Relaxed structures: PbTl2GeTe2

Sheets with different numbers of (0001) layers were taken from layered PbTl2GeTe2, stacked as in the bulk. Each sheet stands free in vacuum, and its atoms and in-plane lattice relaxed.

A sheet of PbTl2GeTe2 (R3m), 1 layer, relaxed in PBE+D3(BJ) (VASP):
6
Lattice="4.4756 0 0 -2.2378 3.876 0 0 0 22.3775" pbc="T T F"
Te 0 0 6.526
Tl 2.238 1.292 7.928
Pb 2.238 1.292 10.873
Ge 0 2.584 11.769
Tl 0 2.584 14.457
Te 0 0 15.852

A sheet of PbTl2GeTe2 (R3m), 2 layers, relaxed in PBE+D3(BJ) (VASP):
12
Lattice="4.4775 0 0 -2.2388 3.8777 0 0 0 34.6259" pbc="T T F"
Te 0 0 6.51
Tl 2.239 1.293 7.911
Pb 2.239 1.293 10.861
Ge 0 2.585 11.753
Tl 0 2.585 14.451
Te 0 0 15.86
Te 0 2.585 18.766
Tl 0 0 20.182
Pb 0 0 23.138
Ge 2.239 1.293 24.03
Tl 2.239 1.293 26.723
Te 0 2.585 28.116
